Relaxed structures: CaPtAl2

The outermost plane of Al on both faces of a (11-20) film of CaPtAl2 was replaced by Mg, Ga or In. The film has 16 atoms in its cell. They relaxed, at the in-plane lattice that an earlier step gave it.

A (11-20) film of CaPtAl2, about 9 Å thick (on the ordered crystal's own axes), relaxed in PBEsol:
16
Lattice="7.203 0.0268 0 -2.0483 5.3899 0 0 0 19.4595" pbc="T T F"
Ca 2.774 2.794 6.276
Al -0.807 2.434 6.446
Al 0.465 4.812 6.521
Pt 4.66 0.694 6.684
Ca 7.19 0.058 8.434
Al 4.823 2.184 8.713
Pt 0.014 3.355 8.683
Al 2.104 4.762 8.705
Al 0.198 4.866 10.746
Pt 4.639 0.674 10.777
Al -0.473 2.054 10.754
Ca 2.564 2.739 11.026
Pt 0.034 3.376 12.776
Al 5.09 2.13 12.938
Al 1.771 5.142 13.014
Ca 0.196 0.085 13.183

A (11-20) film of CaPtAl2, about 9 Å thick (on the ordered crystal's own axes), relaxed in r2SCAN:
16
Lattice="7.203 0.0268 0 -2.0483 5.3899 0 0 0 19.4595" pbc="T T F"
Ca 2.791 2.805 6.206
Al -0.805 2.438 6.435
Al 0.465 4.787 6.486
Pt 4.656 0.69 6.65
Ca -0.005 0.032 8.452
Al 4.844 2.165 8.688
Pt 0.009 3.355 8.691
Al 2.065 4.795 8.684
Pt 4.634 0.673 10.768
Al -0.512 2.087 10.776
Al 0.218 4.846 10.772
Ca 2.572 2.74 11.008
Pt 0.03 3.371 12.809
Al 5.09 2.106 12.974
Al 1.772 5.146 13.025
Ca 0.214 0.097 13.254

A (11-20) film of CaPtAl2, about 9 Å thick (on the ordered crystal's own axes), with Mg for the outermost Al, relaxed in PBEsol:
16
Lattice="7.203 0.0268 0 -2.0483 5.3899 0 0 0 19.9066" pbc="T T F"
Ca 3.1 3.178 6.458
Mg -0.306 1.918 6.585
Mg 0.073 5.111 6.651
Pt 4.61 0.664 6.881
Al 4.907 2.124 8.83
Pt -0.041 3.339 8.899
Al 1.864 4.924 8.887
Ca 4.967 5.224 9.197
Ca 2.389 2.516 10.709
Pt 4.585 0.658 11.007
Al -0.713 2.216 11.019
Al 0.281 4.806 11.077
Pt -0.016 3.346 13.025
Mg 4.698 2.429 13.255
Mg 2.272 4.626 13.321
Ca 0.523 0.469 13.449

A (11-20) film of CaPtAl2, about 9 Å thick (on the ordered crystal's own axes), with Mg for the outermost Al, relaxed in r2SCAN:
16
Lattice="7.203 0.0268 0 -2.0483 5.3899 0 0 0 19.9066" pbc="T T F"
Ca 3.109 3.187 6.411
Mg -0.322 1.904 6.555
Mg 0.086 5.086 6.599
Pt 4.597 0.663 6.864
Al 4.927 2.111 8.813
Pt -0.035 3.335 8.878
Al 1.831 4.964 8.887
Ca 4.981 5.232 9.199
Ca 2.403 2.523 10.708
Pt 4.591 0.654 11.029
Al -0.746 2.256 11.02
Al 0.301 4.793 11.093
Pt -0.029 3.345 13.042
Mg 4.712 2.404 13.308
Mg 2.256 4.613 13.351
Ca 0.532 0.478 13.496

A (11-20) film of CaPtAl2, about 9 Å thick (on the ordered crystal's own axes), with Ga for the outermost Al, relaxed in PBEsol:
16
Lattice="7.203 0.0268 0 -2.0483 5.3899 0 0 0 19.9066" pbc="T T F"
Ga -0.8 2.488 6.636
Ca 2.66 2.695 6.57
Ga 0.462 4.808 6.723
Pt 4.68 0.72 6.916
Ca 0.021 0.065 8.588
Al 4.836 2.206 8.939
Al 2.123 4.747 8.911
Pt 0.038 3.338 8.956
Pt 4.663 0.656 10.951
Al -0.454 2.038 10.996
Al 0.21 4.887 10.967
Ca 2.598 2.774 11.318
Pt 0.054 3.401 12.99
Ga 5.087 2.126 13.184
Ga 1.778 5.196 13.27
Ca -1.966 5.377 13.337

A (11-20) film of CaPtAl2, about 9 Å thick (on the ordered crystal's own axes), with Ga for the outermost Al, relaxed in r2SCAN:
16
Lattice="7.203 0.0268 0 -2.0483 5.3899 0 0 0 19.9066" pbc="T T F"
Ca 2.675 2.706 6.496
Ga -0.804 2.504 6.627
Ga 0.457 4.788 6.684
Pt 4.683 0.71 6.876
Ca 0.035 0.065 8.6
Al 4.86 2.179 8.91
Al 2.082 4.778 8.886
Pt 0.033 3.336 8.971
Pt 4.658 0.654 10.935
Al -0.495 2.069 11.021
Al 0.234 4.86 10.996
Ca 2.612 2.774 11.307
Pt 0.057 3.391 13.031
Ga 5.083 2.106 13.223
Ga 1.773 5.213 13.279
Ca -1.951 5.388 13.41

A (11-20) film of CaPtAl2, about 9 Å thick (on the ordered crystal's own axes), with In for the outermost Al, relaxed in PBEsol:
16
Lattice="7.203 0.0268 0 -2.0483 5.3899 0 0 0 19.9066" pbc="T T F"
In -0.234 1.984 6.447
Ca 2.903 3.044 6.454
In 0.097 5.033 6.471
Pt 4.661 0.696 6.844
Al 4.897 2.155 8.817
Al 1.845 4.917 8.825
Pt -0.032 3.312 9
Ca 5.037 5.34 9.027
Pt 4.594 0.631 10.907
Ca 2.459 2.632 10.879
Al -0.733 2.209 11.082
Al 0.271 4.837 11.09
Pt 0.036 3.378 13.062
In 4.722 2.352 13.435
Ca 0.326 0.335 13.453
In 2.344 4.693 13.46

A (11-20) film of CaPtAl2, about 9 Å thick (on the ordered crystal's own axes), with In for the outermost Al, relaxed in r2SCAN:
16
Lattice="7.203 0.0268 0 -2.0483 5.3899 0 0 0 19.9066" pbc="T T F"
In -0.252 1.996 6.409
Ca 2.912 3.047 6.397
In 0.101 5.02 6.411
Pt 4.653 0.692 6.822
Al 4.913 2.139 8.799
Al 1.818 4.934 8.81
Pt -0.03 3.305 9.011
Ca 5.058 5.35 9.01
Pt 4.596 0.624 10.896
Ca 2.481 2.642 10.896
Al -0.759 2.226 11.097
Al 0.287 4.82 11.107
Pt 0.028 3.374 13.085
Ca 0.335 0.338 13.51
In 4.726 2.338 13.496
In 2.326 4.704 13.498
